Relaxed structures: Ba2WO5

In Ba2WO5, one W atom in 4 was replaced by Mn, Ag or Pb. All runs used one cell of 32 atoms, in which the atoms and the lattice relaxed.

Mn substituting for W in Ba2WO5 (Pnma), 1 in 4, spin-polarized, relaxed in r2SCAN:
32
Lattice="-0.0004 -5.764 0.0001 -7.387 -0.0005 0.07 0.1089 0.0001 -11.4211" pbc="T T T"
Mn -1.351 -4.323 -10.582
Ba -4.913 -4.323 -10.462
O -5.166 -1.44 -10.325
O -2.288 -5.637 -10.04
O -2.288 -3.009 -10.039
O -0.127 -4.322 -9.433
Ba -0.091 -1.44 -9.079
Ba -3.824 -1.44 -8.102
O -3.839 -4.328 -7.891
O -6.075 -5.685 -7.015
O -6.077 -2.963 -7.017
Ba -1.298 -4.322 -6.679
O -1.613 -1.445 -6.744
W -4.988 -4.322 -6.431
O -3.677 -2.881 -5.675
O -3.674 -0.014 -5.674
W -2.32 -1.439 -4.932
Ba -6.035 -1.44 -4.699
O -5.686 -4.327 -4.626
O -1.26 -2.834 -4.403
O -1.258 -0.049 -4.402
O -3.413 -1.445 -3.429
Ba -3.506 -4.321 -3.213
Ba -7.163 -4.323 -2.314
O -7.115 -1.438 -2.255
O -4.933 -2.823 -1.274
O -4.932 -0.057 -1.272
Ba -2.356 -1.441 -0.871
O -1.946 -4.323 -0.822
W -6.067 -1.441 -0.706
O -7.336 -2.797 0.021
O -7.337 -0.082 0.023

Mn substituting for W in Ba2WO5 (Pnma), 1 in 4, spin-polarized, relaxed in PBEsol:
32
Lattice="-0.0001 -5.6926 0 -7.3184 -0.0001 0.0511 0.0795 0.0001 -11.3398" pbc="T T T"
Mn -1.351 -4.27 -10.522
Ba -4.917 -4.27 -10.399
O -5.145 -1.423 -10.253
O -2.294 -5.579 -9.986
O -2.294 -2.961 -9.985
O -0.154 -4.27 -9.325
Ba -0.114 -1.424 -9.01
Ba -3.812 -1.424 -8.05
O -3.803 -4.269 -7.87
O -6.041 -5.633 -6.977
O -6.04 -2.906 -6.977
O -1.605 -1.423 -6.723
Ba -1.282 -4.27 -6.64
W -4.948 -4.27 -6.394
O -3.645 -2.839 -5.645
O -3.646 -0.005 -5.645
W -2.298 -1.424 -4.908
Ba -5.986 -1.424 -4.677
O -5.642 -4.269 -4.588
O -1.231 -2.817 -4.381
O -1.232 -0.03 -4.381
O -3.393 -1.423 -3.398
Ba -3.476 -4.27 -3.193
Ba -7.11 -4.27 -2.316
O -7.07 -1.423 -2.268
O -4.894 -2.805 -1.277
O -4.895 -0.042 -1.277
O -1.949 -4.269 -0.851
Ba -2.334 -1.424 -0.873
W -6.028 -1.424 -0.712
O -7.297 -2.781 0.019
O -7.297 -0.066 0.019

Ag substituting for W in Ba2WO5 (Pnma), 1 in 4, spin-polarized, relaxed in r2SCAN:
32
Lattice="0 -5.7426 0 -7.4299 0 0.019 0.0296 0 -11.5141" pbc="T T T"
Ag -1.162 -4.307 -10.79
Ba -4.703 -4.307 -10.633
O -5.278 -1.436 -10.549
O -2.32 -5.735 -10.052
O -2.32 -2.878 -10.052
O -0.009 -4.307 -9.189
Ba -0.139 -1.436 -9.094
Ba -3.883 -1.436 -8.209
O -3.995 -4.307 -7.964
O -6.179 -5.684 -6.992
O -6.179 -2.93 -6.992
Ba -1.396 -4.307 -6.827
O -1.711 -1.436 -6.819
W -5.102 -4.307 -6.47
O -3.737 -2.866 -5.743
O -3.737 -0.005 -5.743
W -2.365 -1.436 -5.002
Ba -6.097 -1.436 -4.718
O -5.737 -4.307 -4.64
O -1.296 -2.818 -4.474
O -1.296 -0.054 -4.474
O -3.475 -1.436 -3.507
Ba -3.528 -4.307 -3.274
Ba -7.334 -4.307 -2.435
O -7.284 -1.436 -2.229
O -5.055 -2.808 -1.419
O -5.055 -0.063 -1.419
O -2.248 -4.307 -0.998
W -6.075 -1.436 -0.792
Ba -2.349 -1.436 -0.849
O -7.409 -2.839 -0.02
O -7.409 -0.032 -0.02

Ag substituting for W in Ba2WO5 (Pnma), 1 in 4, spin-polarized, relaxed in PBEsol:
32
Lattice="0 -5.6852 0 -7.3662 0 0.0082 0.0128 0 -11.4288" pbc="T T T"
Ag -1.178 -4.264 -10.709
Ba -4.705 -4.264 -10.556
O -5.252 -1.421 -10.458
O -2.343 -2.833 -9.992
O -2.343 -0.009 -9.992
O -0.047 -4.264 -9.101
Ba -0.152 -1.421 -9.023
Ba -3.853 -1.421 -8.156
O -3.941 -4.264 -7.926
O -6.138 -5.642 -6.956
O -6.138 -2.886 -6.956
Ba -1.378 -4.264 -6.766
O -1.691 -1.421 -6.784
W -5.057 -4.264 -6.43
O -3.706 -2.837 -5.706
O -3.706 -0.005 -5.706
W -2.345 -1.421 -4.967
Ba -6.049 -1.421 -4.699
O -5.694 -4.264 -4.6
O -1.272 -2.805 -4.436
O -1.272 -0.038 -4.436
O -3.462 -1.421 -3.472
Ba -3.498 -4.264 -3.252
Ba -7.269 -4.264 -2.429
O -7.223 -1.421 -2.244
O -5.002 -2.796 -1.409
O -5.002 -0.046 -1.409
O -2.231 -4.264 -1.016
Ba -2.336 -1.421 -0.856
W -6.033 -1.421 -0.79
O -7.359 -2.811 -0.03
O -7.359 -0.031 -0.03

Pb substituting for W in Ba2WO5 (Pnma), 1 in 4, relaxed in r2SCAN (doubtful: the cells may differ in a second way, such as a distortion that only some of them made, so their differences needn't come from the stated change):
32
Lattice="0 -5.7625 0 -7.5883 0 0.0213 0.0324 0 -11.5759" pbc="T T T"
Pb -1.158 -4.322 -10.878
Ba -4.99 -4.322 -10.742
O -5.454 -1.441 -10.574
O -2.442 -2.189 -10.168
O -2.442 -0.692 -10.168
O -0.363 -4.322 -9.056
Ba -0.07 -1.441 -9.053
Ba -4.006 -1.441 -8.179
O -4.055 -4.322 -8.089
O -6.212 -5.699 -7.057
O -6.212 -2.945 -7.057
O -1.718 -1.441 -6.752
Ba -1.4 -4.322 -6.664
W -5.122 -4.322 -6.539
O -3.781 -5.735 -5.79
O -3.781 -2.909 -5.79
W -2.458 -1.441 -4.987
Ba -6.19 -1.441 -4.796
O -5.868 -4.322 -4.715
O -1.424 -2.815 -4.353
O -1.424 -0.066 -4.353
O -3.673 -1.441 -3.578
Ba -3.676 -4.322 -3.303
Ba -7.417 -4.322 -2.512
O -7.268 -1.441 -2.311
O -5.072 -2.822 -1.377
O -5.072 -0.059 -1.377
Ba -2.337 -1.441 -1.133
O -2.379 -4.322 -0.946
W -6.139 -1.441 -0.803
O -7.458 -2.849 -0.089
O -7.458 -0.032 -0.089

Pb substituting for W in Ba2WO5 (Pnma), 1 in 4, relaxed in PBEsol (doubtful: the cells may differ in a second way, such as a distortion that only some of them made, so their differences needn't come from the stated change):
32
Lattice="0 -5.7193 0 -7.5458 0 0.0214 0.0327 0 -11.4567" pbc="T T T"
Pb -1.173 -4.289 -10.753
Ba -5.007 -4.289 -10.634
O -5.42 -1.43 -10.446
O -2.432 -2.172 -10.06
O -2.432 -0.688 -10.06
Ba -0.073 -1.43 -8.958
O -0.352 -4.289 -8.936
Ba -3.991 -1.43 -8.094
O -4.036 -4.289 -8.029
O -6.191 -5.672 -6.983
O -6.191 -2.907 -6.983
O -1.713 -1.43 -6.71
Ba -1.416 -4.289 -6.592
W -5.1 -4.289 -6.472
O -3.757 -5.693 -5.731
O -3.757 -2.886 -5.731
W -2.434 -1.43 -4.937
Ba -6.13 -1.43 -4.742
O -5.827 -4.289 -4.645
O -1.398 -2.808 -4.308
O -1.398 -0.051 -4.308
O -3.649 -1.43 -3.523
Ba -3.646 -4.289 -3.266
Ba -7.372 -4.289 -2.483
O -7.232 -1.43 -2.305
O -5.031 -2.815 -1.37
O -5.031 -0.045 -1.37
Ba -2.311 -1.43 -1.123
O -2.367 -4.289 -0.967
W -6.099 -1.43 -0.797
O -7.413 -2.83 -0.085
O -7.413 -0.029 -0.085
